Relaxed structures: YInGaAlN4

In YInGaAlN4, every N atom was replaced by P, As or Sb. Each began in the structure of YInGaAlN4, and the atoms and the lattice relaxed within its symmetry.

YInGaAlN4 (Pm), relaxed in r2SCAN (our DFT code):
{"group": "Pm", "cell": {"a": 4.525, "b": 3.375, "c": 7.07, "beta": 90.06}, "sites": [["Al", "1b", 0.4891, 0.5, 0.9909], ["Ga", "1a", 0.9973, 0, 0.7694], ["In", "1a", 0.9953, 0, 0.2275], ["N", "1a", 0.7074, 0, 0.9789], ["N", "1a", 0.8065, 0, 0.5157], ["N", "1b", 0.2273, 0.5, 0.7855], ["N", "1b", 0.2871, 0.5, 0.2209], ["Y", "1b", 0.49, 0.5, 0.5111]]}

YInGaAlN4 (Pm), relaxed in optPBE-vdW (VASP):
{"group": "Pm", "cell": {"a": 4.599, "b": 3.407, "c": 7.118, "beta": 90.03}, "sites": [["Al", "1b", 0.489, 0.5, 0.9909], ["Ga", "1a", 0.9978, 0, 0.769], ["In", "1a", 0.996, 0, 0.2283], ["N", "1a", 0.7059, 0, 0.9791], ["N", "1a", 0.8011, 0, 0.5162], ["N", "1b", 0.2303, 0.5, 0.7844], ["N", "1b", 0.2885, 0.5, 0.2215], ["Y", "1b", 0.4914, 0.5, 0.5106]]}

YInGaAlN4 (Pm), relaxed in r2SCAN+D3(BJ) (our DFT code):
{"group": "Pm", "cell": {"a": 4.487, "b": 3.367, "c": 7.071, "beta": 90.05}, "sites": [["Al", "1b", 0.4895, 0.5, 0.9908], ["Ga", "1a", 0.9973, 0, 0.7696], ["In", "1a", 0.9945, 0, 0.2274], ["N", "1a", 0.7072, 0, 0.9788], ["N", "1a", 0.8079, 0, 0.5156], ["N", "1b", 0.2272, 0.5, 0.7858], ["N", "1b", 0.288, 0.5, 0.2208], ["Y", "1b", 0.4884, 0.5, 0.5112]]}

YInGaAlN4 (Pm), relaxed in LDA (CP2K):
{"group": "Pm", "cell": {"a": 4.491, "b": 3.345, "c": 7.002, "beta": 90.02}, "sites": [["Al", "1b", 0.49, 0.5, 0.9909], ["Ga", "1a", 0.9983, 0, 0.7689], ["In", "1a", 0.9945, 0, 0.2287], ["N", "1a", 0.7078, 0, 0.9795], ["N", "1a", 0.8022, 0, 0.516], ["N", "1b", 0.2295, 0.5, 0.7841], ["N", "1b", 0.2877, 0.5, 0.2216], ["Y", "1b", 0.4899, 0.5, 0.5103]]}

YInGaAlP4 (Pm), relaxed in PBEsol (our DFT code):
{"group": "Pm", "cell": {"a": 5.7, "b": 4.017, "c": 8.324, "beta": 90.08}, "sites": [["Al", "1b", 0.509, 0.5, 0.9911], ["Ga", "1a", 0.0021, 0, 0.7672], ["In", "1a", 0.003, 0, 0.2323], ["P", "1a", 0.1999, 0, 0.5131], ["P", "1a", 0.2761, 0, 0.9856], ["P", "1b", 0.7328, 0.5, 0.2272], ["P", "1b", 0.7743, 0.5, 0.7751], ["Y", "1b", 0.5029, 0.5, 0.5083]]}

YInGaAlP4 (Pm), relaxed in optPBE-vdW (VASP):
{"group": "Pm", "cell": {"a": 5.768, "b": 4.077, "c": 8.452, "beta": 90.1}, "sites": [["Al", "1b", 0.5101, 0.5, 0.9913], ["Ga", "1a", 0.0021, 0, 0.7675], ["In", "1a", 0.0025, 0, 0.2322], ["P", "1a", 0.2024, 0, 0.5135], ["P", "1a", 0.2788, 0, 0.9856], ["P", "1b", 0.7303, 0.5, 0.227], ["P", "1b", 0.7715, 0.5, 0.775], ["Y", "1b", 0.5024, 0.5, 0.5079]]}

YInGaAlP4 (Pm), relaxed in LDA (CP2K):
{"group": "Pm", "cell": {"a": 5.649, "b": 3.984, "c": 8.274, "beta": 90.15}, "sites": [["Al", "1b", 0.5084, 0.5, 0.9906], ["Ga", "1a", 0.0015, 0, 0.7675], ["In", "1a", 0.004, 0, 0.2334], ["P", "1a", 0.2013, 0, 0.5142], ["P", "1a", 0.2758, 0, 0.9859], ["P", "1b", 0.7321, 0.5, 0.2266], ["P", "1b", 0.7727, 0.5, 0.7746], ["Y", "1b", 0.5041, 0.5, 0.5072]]}

YInGaAlAs4 (Pm), relaxed in PBEsol (our DFT code):
{"group": "Pm", "cell": {"a": 5.912, "b": 4.158, "c": 8.605, "beta": 90.18}, "sites": [["Al", "1b", 0.5108, 0.5, 0.9912], ["As", "1a", 0.2024, 0, 0.5135], ["As", "1a", 0.2766, 0, 0.9869], ["As", "1b", 0.7332, 0.5, 0.2292], ["As", "1b", 0.7715, 0.5, 0.7717], ["Ga", "1a", 0.0017, 0, 0.7675], ["In", "1a", 0.0034, 0, 0.2332], ["Y", "1b", 0.5004, 0.5, 0.5068]]}

YInGaAlAs4 (Pm), relaxed in optPBE-vdW (VASP):
{"group": "Pm", "cell": {"a": 6.004, "b": 4.238, "c": 8.768, "beta": 90.18}, "sites": [["Al", "1b", 0.5118, 0.5, 0.9915], ["As", "1a", 0.2056, 0, 0.5136], ["As", "1a", 0.2788, 0, 0.987], ["As", "1b", 0.7309, 0.5, 0.2293], ["As", "1b", 0.7685, 0.5, 0.7714], ["Ga", "1a", 0.0017, 0, 0.7676], ["In", "1a", 0.0029, 0, 0.2332], ["Y", "1b", 0.4997, 0.5, 0.5065]]}

YInGaAlAs4 (Pm), relaxed in LDA (CP2K):
{"group": "Pm", "cell": {"a": 5.859, "b": 4.127, "c": 8.546, "beta": 90.25}, "sites": [["Al", "1b", 0.5102, 0.5, 0.9907], ["As", "1a", 0.2044, 0, 0.5145], ["As", "1a", 0.2765, 0, 0.9873], ["As", "1b", 0.7327, 0.5, 0.2287], ["As", "1b", 0.7698, 0.5, 0.771], ["Ga", "1a", 0.0011, 0, 0.7677], ["In", "1a", 0.0042, 0, 0.2344], ["Y", "1b", 0.5011, 0.5, 0.5057]]}

YInGaAlSb4 (Pm), relaxed in PBEsol (our DFT code):
{"group": "Pm", "cell": {"a": 6.426, "b": 4.467, "c": 9.222, "beta": 90.52}, "sites": [["Al", "1b", 0.5103, 0.5, 0.9903], ["Ga", "1a", 0.9997, 0, 0.7692], ["In", "1a", 0.006, 0, 0.2354], ["Sb", "1a", 0.2023, 0, 0.5156], ["Sb", "1a", 0.274, 0, 0.9896], ["Sb", "1b", 0.7402, 0.5, 0.2293], ["Sb", "1b", 0.7696, 0.5, 0.7678], ["Y", "1b", 0.498, 0.5, 0.5028]]}

YInGaAlSb4 (Pm), relaxed in optPBE-vdW (VASP):
{"group": "Pm", "cell": {"a": 6.523, "b": 4.56, "c": 9.414, "beta": 90.4}, "sites": [["Al", "1b", 0.5111, 0.5, 0.991], ["Ga", "1a", 0.0002, 0, 0.7686], ["In", "1a", 0.0048, 0, 0.2352], ["Sb", "1a", 0.2061, 0, 0.5145], ["Sb", "1a", 0.2755, 0, 0.9894], ["Sb", "1b", 0.7372, 0.5, 0.2302], ["Sb", "1b", 0.7673, 0.5, 0.7678], ["Y", "1b", 0.4978, 0.5, 0.5034]]}

YInGaAlSb4 (Pm), relaxed in r2SCAN+D3(BJ) (our DFT code):
{"group": "Pm", "cell": {"a": 6.432, "b": 4.475, "c": 9.228, "beta": 90.33}, "sites": [["Al", "1b", 0.5098, 0.5, 0.9908], ["Ga", "1a", 0.0009, 0, 0.7688], ["In", "1a", 0.0045, 0, 0.2345], ["Sb", "1a", 0.2013, 0, 0.5141], ["Sb", "1a", 0.2743, 0, 0.9889], ["Sb", "1b", 0.7393, 0.5, 0.2288], ["Sb", "1b", 0.7714, 0.5, 0.7697], ["Y", "1b", 0.4986, 0.5, 0.5045]]}

YInGaAlSb4 (Pm), relaxed in LDA (CP2K):
{"group": "Pm", "cell": {"a": 6.353, "b": 4.426, "c": 9.146, "beta": 90.69}, "sites": [["Al", "1b", 0.5095, 0.5, 0.9896], ["Ga", "1a", 0.9982, 0, 0.7695], ["In", "1a", 0.0076, 0, 0.2371], ["Sb", "1a", 0.2049, 0, 0.5174], ["Sb", "1a", 0.2732, 0, 0.9902], ["Sb", "1b", 0.7405, 0.5, 0.2286], ["Sb", "1b", 0.7671, 0.5, 0.7667], ["Y", "1b", 0.4989, 0.5, 0.5008]]}
